Crystal record: ScZrCoZn (P4mm)

The starting structure is a calculated one from the Alexandria database (agm005210952).

How was it computed?
r2SCAN: meta-GGA DFT (VASP), gave the structure
PBEsol: plane-wave DFT (VASP), relaxed for itself
MACE-MPA-0: machine-learned potential, relaxed for itself
MS1: meta-GGA DFT (VASP), at the r2SCAN geometry

Computing times, on virtual CPUs of a shared Intel Xeon server
Method | k-points | One run
r2SCAN (VASP) | 12×12×6 | not given
r2SCAN (GPAW) | 12×12×6 | 9.8 min on 8 CPUs
PBEsol (VASP) | 12×12×6 | not given
MS1 (VASP) | 12×12×6 | not given
MACE-MPA-0 | n/a | under 1 s on 1 CPU
PBEsol+DMFT (w2dynamics) | 16×16×8 | not given
One run is the wall time to compute the 4-atom cell from scratch, at fixed geometry with those k-points, plus any analysis of its bands, orbitals and charges, which differs between methods. DMFT's k-points and times are for primitive cells, which can have fewer atoms, and one run covers its bands and all the iterations of its loop.

r2SCAN tends to overstate a metal's moments. The Fermi velocity is from interpolated bands, which at times puts it 10 to 20% too low. MS1 is a meta-GGA “made simple”, with one fitted parameter. The density of states is a broadened average over interpolated bands, and can be 20% or more from the value at the Fermi level itself. The spins were started parallel, and another order may lie lower.

Where are the atoms?
The crystal is tetragonal (P4mm). Its primitive cell in JSON:
{"lattice_angstrom": [[3.2459, 0.0, 0.0], [0.0, 3.2459, 0.0], [0.0, 0.0, 6.5882]], "species": ["Sc", "Co", "Zn", "Zr"], "fractional": [[0.0, 0.0, 0.9973], [0.5, 0.5, 0.241], [0.5, 0.5, 0.7361], [0.0, 0.0, 0.4709]]}

What does the calculation predict?
Property | r2SCAN | PBEsol | MACE-MPA-0 | MS1
Formation energy (eV/atom) | −0.358 | −0.328 | −0.315 | n/a
Spin moment per atom (μB) | 0.20 | 0.09 | n/a | 0.20
Volume per atom (Å³) | 17.35 | 16.54 | 17.19 | n/a
Bulk modulus (GPa) | n/a | n/a | 89 | n/a
Density of states at E_F (states/eV per atom) | 0.61 | 0.88 | n/a | 0.71
Mean Fermi velocity (10⁵ m/s) | 3.1 | 2.6 | n/a | 2.9

It has no band gap in r2SCAN. Dynamical mean-field theory (PBEsol+DMFT in w2dynamics; U = 7.3 eV and J = 0.88 eV on Co d) describes the paramagnet at 600 K. Such results depend on U and J. The paramagnet is a Fermi liquid. It has a mass enhancement of 1.4 and no large unscreened d moment.

What is known of its stability?
At 0 K, MACE-MPA-0 finds it unstable, with imaginary vibration in a supercell of 16 atoms (down to 52i cm⁻¹).